Relaxed structures: TaNbAl6

One point defect at a time was put into TaNbAl6: Al vacancy (next to 8 Al and 4 Ta); Al-on-Ta antisite; Nb-on-Ta antisite. The perfect cell has 32 atoms. Its lattice was held, and the atoms relaxed.

TaNbAl6 (P4/mmm), relaxed in PBE (VASP):
{"group": "P4/mmm", "cell": {"a": 3.854, "c": 8.6}, "sites": [["Al", "1b", 0, 0, 0.5], ["Al", "1c", 0.5, 0.5, 0], ["Al", "4i", 0, 0.5, 0.2506], ["Nb", "1a", 0, 0, 0], ["Ta", "1d", 0.5, 0.5, 0.5]]}

A neutral Al vacancy (next to 8 Al and 4 Ta) in TaNbAl6 (P4/mmm), 32-atom cell, relaxed in PBE (VASP):
{"group": "I4/mmm", "cell": {"a": 7.708, "c": 17.199}, "sites": [["Al", "2b", 0, 0, 0.5], ["Al", "4c", 0, 0.5, 0], ["Al", "8f", 0.25, 0.25, 0.25], ["Al", "16n", 0, 0.2466, 0.1216], ["Al", "16n", 0, 0.2511, 0.3754], ["Nb", "4d", 0, 0.5, 0.25], ["Nb", "4e", 0, 0, 0.2485], ["Ta", "8h", 0.2471, 0.2471, 0.5]]}

A neutral Al-on-Ta antisite in TaNbAl6 (P4/mmm), 32-atom cell, relaxed in PBE (VASP):
{"group": "I4/mmm", "cell": {"a": 7.708, "c": 17.199}, "sites": [["Al", "2b", 0, 0, 0.5], ["Al", "4d", 0, 0.5, 0.25], ["Al", "4e", 0, 0, 0.2518], ["Al", "8h", 0.2499, 0.2499, 0.5], ["Al", "16n", 0, 0.2477, 0.1244], ["Al", "16n", 0, 0.2553, 0.3753], ["Nb", "8f", 0.25, 0.25, 0.25], ["Ta", "2a", 0, 0, 0], ["Ta", "4c", 0, 0.5, 0]]}

A neutral Nb-on-Ta antisite in TaNbAl6 (P4/mmm), 32-atom cell, relaxed in PBE (VASP):
{"group": "I4/mmm", "cell": {"a": 7.708, "c": 17.199}, "sites": [["Al", "4d", 0, 0.5, 0.25], ["Al", "4e", 0, 0, 0.2501], ["Al", "8h", 0.2497, 0.2497, 0.5], ["Al", "16n", 0, 0.2498, 0.1247], ["Al", "16n", 0, 0.2502, 0.3752], ["Nb", "2b", 0, 0, 0.5], ["Nb", "8f", 0.25, 0.25, 0.25], ["Ta", "2a", 0, 0, 0], ["Ta", "4c", 0, 0.5, 0]]}
